Relaxed structures: BaMg2FeH8

In BaMg2FeH8, one Mg atom in 6 was replaced by Cu or Ga. All runs used one cell of 36 atoms, in which the atoms and the lattice relaxed.

BaMg2FeH8 (P-3m1), relaxed in r2SCAN:
{"group": "P-3m1", "cell": {"a": 4.532, "c": 6.912}, "sites": [["Ba", "1a", 0, 0, 0], ["Fe", "1b", 0, 0, 0.5], ["H", "2d", "1/3", "2/3", 0.8876], ["H", "6i", 0.1598, 0.3195, 0.3647], ["Mg", "2d", "1/3", "2/3", 0.6111]]}

Cu substituting for Mg in BaMg2FeH8 (P-3m1), 1 in 6, spin-polarized, relaxed in r2SCAN:
{"group": "R3", "cell": {"a": 7.885, "c": 20.432}, "sites": [["Ba", "9b", 0.0012, 0.6674, 0.3324], ["Cu", "3a", 0, 0, 0.2003], ["Fe", "9b", 0, 0.663, 0.1674], ["H", "3a", 0, 0, 0.2774], ["H", "3a", 0, 0, 0.6308], ["H", "3a", 0, 0, 0.9644], ["H", "9b", 0.0001, 0.8255, 0.7872], ["H", "9b", 0.0001, 0.8297, 0.1251], ["H", "9b", 0.0008, 0.8257, 0.4537], ["H", "9b", 0.0016, 0.3309, 0.0379], ["H", "9b", 0.0173, 0.5191, 0.5465], ["H", "9b", 0.1651, 0.8316, 0.5447], ["H", "9b", 0.1655, 0.8142, 0.213], ["Mg", "3a", 0, 0, 0.5369], ["Mg", "3a", 0, 0, 0.8705], ["Mg", "9b", 0.0093, 0.3424, 0.7987]]}

Cu substituting for Mg in BaMg2FeH8 (P-3m1), 1 in 6, spin-polarized, relaxed in PBEsol:
{"group": "R3", "cell": {"a": 7.817, "c": 20.264}, "sites": [["Ba", "9b", 0.0019, 0.6676, 0.6677], ["Cu", "3a", 0, 0, 0.1339], ["Fe", "9b", 0.0033, 0.6699, 0.4992], ["H", "3a", 0, 0, 0.0554], ["H", "3a", 0, 0, 0.3668], ["H", "3a", 0, 0, 0.7003], ["H", "9b", 0.0004, 0.8257, 0.5472], ["H", "9b", 0.0037, 0.3367, 0.9643], ["H", "9b", 0.0131, 0.5159, 0.4527], ["H", "9b", 0.1592, 0.6671, 0.5472], ["H", "9b", 0.1635, 0.8172, 0.1193], ["H", "9b", 0.1637, 0.8303, 0.4534], ["H", "9b", 0.1647, 0.6668, 0.8754], ["Mg", "3a", 0, 0, 0.4618], ["Mg", "3a", 0, 0, 0.7954], ["Mg", "9b", 0.0005, 0.3257, 0.2023]]}

Cu substituting for Mg in BaMg2FeH8 (P-3m1), 1 in 6, spin-polarized, relaxed in r2SCAN+rVV10:
{"group": "R3", "cell": {"a": 7.853, "c": 20.329}, "sites": [["Ba", "9b", 0, 0.6655, 0.3342], ["Cu", "3a", 0, 0, 0.1327], ["Fe", "9b", 0.0033, 0.6699, 0.4993], ["H", "3a", 0, 0, 0.0552], ["H", "3a", 0, 0, 0.3682], ["H", "3a", 0, 0, 0.7018], ["H", "9b", 0.0002, 0.8263, 0.5463], ["H", "9b", 0.0003, 0.5022, 0.1214], ["H", "9b", 0.0036, 0.3356, 0.9628], ["H", "9b", 0.0166, 0.5174, 0.4535], ["H", "9b", 0.16, 0.6679, 0.5464], ["H", "9b", 0.1633, 0.6669, 0.8756], ["H", "9b", 0.1651, 0.8161, 0.12], ["Mg", "3a", 0, 0, 0.4624], ["Mg", "3a", 0, 0, 0.796], ["Mg", "9b", 0.0003, 0.3248, 0.2016]]}

Ga substituting for Mg in BaMg2FeH8 (P-3m1), 1 in 6, spin-polarized, relaxed in r2SCAN:
{"group": "R3", "cell": {"a": 7.758, "c": 20.979}, "sites": [["Ba", "9b", 0.0005, 0.6653, 0.0004], ["Fe", "9b", 0.0001, 0.678, 0.165], ["Ga", "3a", 0, 0, 0.1316], ["H", "3a", 0, 0, 0.05], ["H", "3a", 0, 0, 0.3709], ["H", "3a", 0, 0, 0.7042], ["H", "9b", 0.0001, 0.5109, 0.1232], ["H", "9b", 0.0042, 0.3345, 0.6287], ["H", "9b", 0.0053, 0.8257, 0.8765], ["H", "9b", 0.0109, 0.5102, 0.4527], ["H", "9b", 0.1572, 0.6667, 0.8824], ["H", "9b", 0.1599, 0.6729, 0.2097], ["H", "9b", 0.1672, 0.8234, 0.1193], ["Mg", "3a", 0, 0, 0.4616], ["Mg", "3a", 0, 0, 0.7948], ["Mg", "9b", 0.0014, 0.3344, 0.871]]}

Ga substituting for Mg in BaMg2FeH8 (P-3m1), 1 in 6, spin-polarized, relaxed in PBEsol:
{"group": "R3", "cell": {"a": 7.707, "c": 20.749}, "sites": [["Ba", "9b", 0, 0.666, 0.0005], ["Fe", "9b", 0.0001, 0.6784, 0.165], ["Ga", "3a", 0, 0, 0.1314], ["H", "3a", 0, 0, 0.0482], ["H", "3a", 0, 0, 0.3686], ["H", "3a", 0, 0, 0.702], ["H", "9b", 0.0001, 0.8228, 0.2173], ["H", "9b", 0.0032, 0.3341, 0.6308], ["H", "9b", 0.0045, 0.8253, 0.8776], ["H", "9b", 0.0095, 0.509, 0.4516], ["H", "9b", 0.1553, 0.8219, 0.455], ["H", "9b", 0.1591, 0.6714, 0.2108], ["H", "9b", 0.167, 0.8243, 0.1181], ["Mg", "3a", 0, 0, 0.4607], ["Mg", "3a", 0, 0, 0.7941], ["Mg", "9b", 0.0008, 0.334, 0.8717]]}

Ga substituting for Mg in BaMg2FeH8 (P-3m1), 1 in 6, spin-polarized, relaxed in r2SCAN+rVV10:
{"group": "R3", "cell": {"a": 7.732, "c": 20.862}, "sites": [["Ba", "9b", 0.0005, 0.6657, 0.0004], ["Fe", "9b", 0.0001, 0.6781, 0.165], ["Ga", "3a", 0, 0, 0.1314], ["H", "3a", 0, 0, 0.0494], ["H", "3a", 0, 0, 0.3703], ["H", "3a", 0, 0, 0.7036], ["H", "9b", 0.0001, 0.5106, 0.1228], ["H", "9b", 0.0039, 0.3344, 0.6292], ["H", "9b", 0.0054, 0.8262, 0.8769], ["H", "9b", 0.0106, 0.5094, 0.4525], ["H", "9b", 0.158, 0.6667, 0.8826], ["H", "9b", 0.1602, 0.6728, 0.2101], ["H", "9b", 0.1676, 0.8241, 0.119], ["Mg", "3a", 0, 0, 0.4613], ["Mg", "3a", 0, 0, 0.7946], ["Mg", "9b", 0.0009, 0.334, 0.8713]]}
